Relaxed structures: InAl3As3Sb

In InAl3As3Sb, one Al atom in 12 (next to 4 As) was replaced by Be, Zn or Sn. All runs used one cell of 32 atoms, in which the atoms and the lattice relaxed.

InAl3As3Sb (Pm), relaxed in r2SCAN+D3(BJ)-ATM:
{"group": "Pm", "cell": {"a": 5.877, "b": 4.157, "c": 8.312, "beta": 90.2}, "sites": [["Al", "1a", 0.008, 0, 0.007], ["Al", "1a", 0.9723, 0, 0.4939], ["Al", "1b", 0.5094, 0.5, 0.2359], ["As", "1a", 0.7434, 0, 0.2409], ["As", "1a", 0.7786, 0, 0.7575], ["As", "1b", 0.2385, 0.5, 0.0132], ["In", "1b", 0.5081, 0.5, 0.7634], ["Sb", "1b", 0.2418, 0.5, 0.4881]]}

Be substituting for Al (next to 4 As) in InAl3As3Sb (Pm), 1 in 12, relaxed in r2SCAN:
32
Lattice="-5.8826 0 8.2882 5.8889 -8.2688 0.0044 5.8889 8.2688 0.0044" pbc="T T T"
As 4.571 -6.32 0.124
Al 5.816 -4.182 0.058
As 4.48 -2.079 0.113
Al 5.84 0 0.059
Be 11.721 0 0.071
As 4.48 2.079 0.113
Al 5.816 4.182 0.058
As 4.571 6.32 0.124
Al 8.811 -2.06 1.921
Al 2.854 -2.028 1.94
As 1.426 0 1.889
Al 2.854 2.028 1.94
Al 8.811 2.06 1.921
As 7.41 -4.131 1.992
As 7.404 0 2.016
As 7.41 4.131 1.992
Sb 4.451 -2.059 4.049
Al 0.207 0 4.047
Sb 4.451 2.059 4.049
Sb 4.455 -6.209 4.064
Al 0.184 -4.136 4.089
Al 6.091 0 4.145
Al 0.184 4.136 4.089
Sb 4.455 6.209 4.064
As 1.316 -4.128 6.287
In -3.025 -2.018 6.337
As 1.314 0 6.27
In -3.025 2.018 6.337
As 1.316 4.128 6.287
In 2.944 -2.061 6.382
As 7.093 0 6.402
In 2.944 2.061 6.382

Be substituting for Al (next to 4 As) in InAl3As3Sb (Pm), 1 in 12, relaxed in PBEsol:
32
Lattice="-5.865 0 8.2637 5.87 -8.2492 0.0035 5.87 8.2492 0.0035" pbc="T T T"
As 4.569 -6.322 0.12
Al 5.794 -4.178 0.057
As 4.467 -2.076 0.11
Al 5.821 0 0.058
Be 11.683 0 0.068
As 4.467 2.076 0.11
Al 5.794 4.178 0.057
As 4.569 6.322 0.12
Al 8.784 -2.054 1.909
Al 2.839 -2.019 1.932
As 1.405 0 1.862
Al 2.839 2.019 1.932
Al 8.784 2.054 1.909
As 7.388 -4.12 1.981
As 7.38 0 2.011
As 7.388 4.12 1.981
Sb 4.431 -2.052 4.037
Al 0.208 0 4.03
Sb 4.431 2.052 4.037
Sb 4.436 -6.196 4.054
Al 0.183 -4.127 4.075
Al 6.074 0 4.138
Al 0.183 4.127 4.075
Sb 4.436 6.196 4.054
As 1.315 0 6.249
As 1.317 -4.117 6.269
In -3.019 -2.01 6.321
In -3.019 2.01 6.321
As 1.317 4.117 6.269
In 2.937 -2.056 6.367
As 7.062 0 6.399
In 2.937 2.056 6.367

Be substituting for Al (next to 4 As) in InAl3As3Sb (Pm), 1 in 12, relaxed in r2SCAN+D3(BJ)-ATM:
32
Lattice="-5.8608 0 8.2566 5.8666 -8.2349 0.0041 5.8666 8.2349 0.0041" pbc="T T T"
As 4.557 -6.297 0.124
Al 5.793 -4.166 0.058
As 4.465 -2.071 0.113
Al 5.818 0 0.058
Be 11.676 0 0.07
As 4.465 2.071 0.113
Al 5.793 4.166 0.058
As 4.557 6.297 0.124
Al 8.777 -2.052 1.912
Al 2.841 -2.019 1.931
As 1.418 0 1.878
Al 2.841 2.019 1.931
Al 8.777 2.052 1.912
As 7.382 -4.114 1.983
As 7.376 0 2.007
As 7.382 4.114 1.983
Sb 4.437 -6.184 4.047
Sb 4.432 -2.05 4.032
Al 0.208 0 4.03
Sb 4.432 2.05 4.032
Sb 4.437 6.184 4.047
Al 0.185 -4.12 4.072
Al 6.07 0 4.129
Al 0.185 4.12 4.072
As 1.308 0 6.246
As 1.31 -4.111 6.263
In -3.014 -2.009 6.314
In -3.014 2.009 6.314
As 1.31 4.111 6.263
In 2.934 -2.053 6.359
As 7.062 0 6.38
In 2.934 2.053 6.359

Zn substituting for Al (next to 4 As) in InAl3As3Sb (Pm), 1 in 12, relaxed in r2SCAN:
32
Lattice="-5.9056 0 8.3304 5.9105 -8.323 0.0034 5.9105 8.323 0.0034" pbc="T T T"
As 4.511 -6.239 0.119
Al 5.834 -4.164 0.06
As 4.489 -2.07 0.111
Al 5.859 0 0.057
Zn 11.76 0 0.08
As 4.489 2.07 0.111
Al 5.834 4.164 0.06
As 4.511 6.239 0.119
Al 8.817 -2.096 1.946
Al 8.817 2.096 1.946
As 7.422 -4.17 2.014
Al 2.89 -2.061 1.97
As 1.519 0 2.018
As 7.441 0 1.996
Al 2.89 2.061 1.97
As 7.422 4.17 2.014
Sb 4.483 -6.248 4.068
Al 0.178 -4.158 4.116
Sb 4.486 -2.077 4.079
Al 0.204 0 4.107
Al 6.119 0 4.111
Sb 4.486 2.077 4.079
Al 0.178 4.158 4.116
Sb 4.483 6.248 4.068
As 1.309 -4.166 6.317
In -3.014 -2.054 6.348
As 1.324 0 6.321
As 7.198 0 6.318
In -3.014 2.054 6.348
As 1.309 4.166 6.317
In 2.928 -2.09 6.387
In 2.928 2.09 6.387

Zn substituting for Al (next to 4 As) in InAl3As3Sb (Pm), 1 in 12, relaxed in PBEsol:
32
Lattice="-5.8908 0 8.3076 5.8945 -8.3042 0.0026 5.8945 8.3042 0.0026" pbc="T T T"
As 4.507 -6.238 0.116
Al 5.816 -4.157 0.059
As 4.476 -2.067 0.107
Al 5.842 0 0.057
Zn 11.728 0 0.079
As 4.476 2.067 0.107
Al 5.816 4.157 0.059
As 4.507 6.238 0.116
Al 8.792 -2.091 1.937
Al 8.792 2.091 1.937
As 7.401 -4.161 2.005
Al 2.879 -2.055 1.965
As 1.505 0 1.999
As 7.422 0 1.989
Al 2.879 2.055 1.965
As 7.401 4.161 2.005
Sb 4.468 -6.235 4.057
Al 0.177 -4.149 4.104
Sb 4.471 -2.07 4.07
Al 0.206 0 4.094
Al 6.105 0 4.102
Sb 4.471 2.07 4.07
Al 0.177 4.149 4.104
Sb 4.468 6.235 4.057
As 1.31 -4.157 6.3
In -3.008 -2.047 6.33
As 1.326 0 6.304
As 7.173 0 6.313
In -3.008 2.047 6.33
As 1.31 4.157 6.3
In 2.92 -2.087 6.371
In 2.92 2.087 6.371

Zn substituting for Al (next to 4 As) in InAl3As3Sb (Pm), 1 in 12, relaxed in r2SCAN+D3(BJ)-ATM:
32
Lattice="-5.8839 0 8.2988 5.8882 -8.2895 0.0031 5.8882 8.2895 0.0031" pbc="T T T"
As 4.496 -6.215 0.12
Al 5.812 -4.148 0.06
As 4.473 -2.062 0.111
Al 5.836 0 0.057
Zn 11.715 0 0.08
As 4.473 2.062 0.111
Al 5.812 4.148 0.06
As 4.496 6.215 0.12
Al 8.782 -2.087 1.938
Al 8.782 2.087 1.938
As 7.394 -4.153 2.004
Al 2.877 -2.053 1.962
As 1.513 0 2.008
As 7.413 0 1.987
Al 2.877 2.053 1.962
As 7.394 4.153 2.004
Sb 4.465 -6.223 4.052
Al 0.179 -4.141 4.1
Sb 4.468 -2.068 4.062
Al 0.204 0 4.091
Al 6.097 0 4.095
Sb 4.468 2.068 4.062
Al 0.179 4.141 4.1
Sb 4.465 6.223 4.052
As 1.303 -4.149 6.293
In -3.003 -2.046 6.325
As 1.318 0 6.297
As 7.168 0 6.296
In -3.003 2.046 6.325
As 1.303 4.149 6.293
In 2.918 -2.081 6.363
In 2.918 2.081 6.363

Sn substituting for Al (next to 4 As) in InAl3As3Sb (Pm), 1 in 12, relaxed in r2SCAN:
32
Lattice="-5.9183 0 8.3913 5.9347 -8.4275 0.0116 5.9347 8.4275 0.0116" pbc="T T T"
As 4.401 -6.123 0.106
Al 5.887 -4.146 0.075
As 4.509 -2.074 0.117
Al 5.888 0 0.073
Sn 11.798 0 0.096
As 4.509 2.074 0.117
Al 5.887 4.146 0.075
As 4.401 6.123 0.106
Al 2.951 -2.132 2.016
Al 8.821 -2.14 2.02
As 7.483 0 2.003
Al 2.951 2.132 2.016
Al 8.821 2.14 2.02
As 7.442 -4.229 2.057
As 7.442 4.229 2.057
As 1.655 0 2.201
Sb 4.527 -6.322 4.091
Sb 4.534 -2.11 4.123
Al 6.12 0 4.097
Sb 4.534 2.11 4.123
Sb 4.527 6.322 4.091
Al 0.163 -4.209 4.157
Al 0.179 0 4.207
Al 0.163 4.209 4.157
As 7.372 0 6.232
As 1.307 -4.228 6.363
In -2.974 -2.14 6.384
In 2.894 -2.133 6.382
As 1.34 0 6.397
In -2.974 2.14 6.384
In 2.894 2.133 6.382
As 1.307 4.228 6.363

Sn substituting for Al (next to 4 As) in InAl3As3Sb (Pm), 1 in 12, relaxed in PBEsol:
32
Lattice="-5.8986 0 8.3721 5.9137 -8.4101 0.0107 5.9137 8.4101 0.0107" pbc="T T T"
As 4.394 -6.129 0.105
Al 5.871 -4.142 0.074
As 4.495 -2.075 0.113
Al 5.863 0 0.075
Sn 11.762 0 0.094
As 4.495 2.075 0.113
Al 5.871 4.142 0.074
As 4.394 6.129 0.105
As 7.417 -4.217 2.049
Al 2.935 -2.132 2.005
Al 8.785 -2.129 2.017
As 7.453 0 2.001
Al 2.935 2.132 2.005
Al 8.785 2.129 2.017
As 7.417 4.217 2.049
As 1.643 0 2.184
Sb 4.508 -6.308 4.082
Al 0.163 -4.203 4.145
Sb 4.51 -2.105 4.113
Al 6.093 0 4.09
Sb 4.51 2.105 4.113
Al 0.163 4.203 4.145
Sb 4.508 6.308 4.082
Al 0.176 0 4.197
As 7.348 0 6.226
As 1.306 -4.22 6.347
As 1.306 4.22 6.347
In -2.963 -2.137 6.371
In 2.882 -2.126 6.368
As 1.336 0 6.383
In -2.963 2.137 6.371
In 2.882 2.126 6.368

Sn substituting for Al (next to 4 As) in InAl3As3Sb (Pm), 1 in 12, relaxed in r2SCAN+D3(BJ)-ATM:
32
Lattice="-5.8881 0 8.3546 5.9047 -8.4001 0.0118 5.9047 8.4001 0.0118" pbc="T T T"
As 4.383 -6.102 0.107
Al 5.859 -4.131 0.075
As 4.489 -2.068 0.117
Al 5.857 0 0.075
Sn 11.733 0 0.099
As 4.489 2.068 0.117
Al 5.859 4.131 0.075
As 4.383 6.102 0.107
As 7.406 -4.213 2.047
Al 2.932 -2.126 2.003
Al 8.774 -2.131 2.013
As 7.448 0 1.995
Al 2.932 2.126 2.003
Al 8.774 2.131 2.013
As 7.406 4.213 2.047
As 1.646 0 2.186
Sb 4.503 -6.302 4.074
Al 0.163 -4.195 4.137
Sb 4.51 -2.103 4.102
Al 6.089 0 4.081
Sb 4.51 2.103 4.102
Al 0.163 4.195 4.137
Sb 4.503 6.302 4.074
Al 0.178 0 4.189
As 7.332 0 6.213
As 1.301 -4.214 6.335
As 1.301 4.214 6.335
In -2.96 -2.134 6.359
In 2.881 -2.125 6.354
As 1.334 0 6.37
In -2.96 2.134 6.359
In 2.881 2.125 6.354
